Relaxed structures: Ga3PAsSb

In Ga3PAsSb, every Ga atom was replaced by B, Al or In. Each began in the structure of Ga3PAsSb, and the atoms and the lattice relaxed within its symmetry.

B3PAsSb (P3m1), relaxed in PBEsol (VASP):
{"group": "P3m1", "cell": {"a": 3.431, "c": 8.436}, "sites": [["As", "1c", "2/3", "1/3", 0.9055], ["B", "1a", 0, 0, 0.3588], ["B", "1b", "1/3", "2/3", 0.9854], ["B", "1c", "2/3", "1/3", 0.6588], ["P", "1a", 0, 0, 0.5868], ["Sb", "1b", "1/3", "2/3", 0.2547]]}

Al3PAsSb (P3m1), held on the lattice of Ga3PAsSb, relaxed in PBEsol (VASP):
{"group": "P3m1", "cell": {"a": 4.06, "c": 9.967}, "sites": [["Al", "1a", 0, 0, 0.3559], ["Al", "1b", "1/3", "2/3", 0.985], ["Al", "1c", "2/3", "1/3", 0.6604], ["As", "1c", "2/3", "1/3", 0.9065], ["P", "1a", 0, 0, 0.5926], ["Sb", "1b", "1/3", "2/3", 0.2496]]}
